Relaxed structures: InSbSe2

In InSbSe2, every In atom was replaced by Li, Na, Ag or Tl. Each began in the structure of InSbSe2, and the atoms and the lattice relaxed within its symmetry.

InSbSe2 (R-3m), relaxed in PBEsol (VASP):
{"group": "R-3m", "cell": {"a": 4.163, "c": 20.892}, "sites": [["In", "3a", 0, 0, 0], ["Sb", "3b", 0, 0, 0.5], ["Se", "6c", 0, 0, 0.2449]]}

InSbSe2 (R-3m), relaxed in vdW-DF3-opt1 (Quantum ESPRESSO):
{"group": "R-3m", "cell": {"a": 4.177, "c": 21.073}, "sites": [["In", "3a", 0, 0, 0], ["Sb", "3b", 0, 0, 0.5], ["Se", "6c", 0, 0, 0.2443]]}

InSbSe2 (R-3m), relaxed in LDA (GPAW):
{"group": "R-3m", "cell": {"a": 4.124, "c": 20.508}, "sites": [["In", "3a", 0, 0, 0], ["Sb", "3b", 0, 0, 0.5], ["Se", "6c", 0, 0, 0.2462]]}

InSbSe2 (R-3m), relaxed in revPBE0 (VASP):
{"group": "R-3m", "cell": {"a": 4.175, "c": 22.148}, "sites": [["In", "3a", 0, 0, 0], ["Sb", "3b", 0, 0, 0.5], ["Se", "6c", 0, 0, 0.2396]]}

LiSbSe2 (R-3m), relaxed in vdW-DF3-opt1 (Quantum ESPRESSO):
{"group": "R-3m", "cell": {"a": 4.012, "c": 19.382}, "sites": [["Li", "3a", 0, 0, 0], ["Sb", "3b", 0, 0, 0.5], ["Se", "6c", 0, 0, 0.2541]]}

LiSbSe2 (R-3m), relaxed in LDA (GPAW):
{"group": "R-3m", "cell": {"a": 3.97, "c": 19.073}, "sites": [["Li", "3a", 0, 0, 0], ["Sb", "3b", 0, 0, 0.5], ["Se", "6c", 0, 0, 0.2546]]}

LiSbSe2 (R-3m), relaxed in revPBE0 (VASP):
{"group": "R-3m", "cell": {"a": 4.033, "c": 19.848}, "sites": [["Li", "3a", 0, 0, 0], ["Sb", "3b", 0, 0, 0.5], ["Se", "6c", 0, 0, 0.2511]]}

AgSbSe2 (R-3m), unstable to distortion according to a learned potential, relaxed in PBEsol (VASP):
{"group": "R-3m", "cell": {"a": 4.07, "c": 19.07}, "sites": [["Ag", "3a", 0, 0, 0], ["Sb", "3b", 0, 0, 0.5], ["Se", "6c", 0, 0, 0.2542]]}

TlSbSe2 (R-3m), relaxed in PBEsol (VASP):
{"group": "R-3m", "cell": {"a": 4.15, "c": 22.139}, "sites": [["Sb", "3b", 0, 0, 0.5], ["Se", "6c", 0, 0, 0.239], ["Tl", "3a", 0, 0, 0]]}

TlSbSe2 (R-3m), relaxed in r2SCAN (VASP):
{"group": "R-3m", "cell": {"a": 4.185, "c": 22.778}, "sites": [["Sb", "3b", 0, 0, 0.5], ["Se", "6c", 0, 0, 0.2371], ["Tl", "3a", 0, 0, 0]]}

LiSbSe2 (R-3m), held on the lattice of InSbSe2, relaxed in PBEsol (VASP):
{"group": "R-3m", "cell": {"a": 4.168, "c": 20.821}, "sites": [["Li", "3a", 0, 0, 0], ["Sb", "3b", 0, 0, 0.5], ["Se", "6c", 0, 0, 0.2466]]}

LiSbSe2 (R-3m), held on the lattice of InSbSe2, relaxed in r2SCAN (VASP):
{"group": "R-3m", "cell": {"a": 4.197, "c": 21.443}, "sites": [["Li", "3a", 0, 0, 0], ["Sb", "3b", 0, 0, 0.5], ["Se", "6c", 0, 0, 0.2451]]}
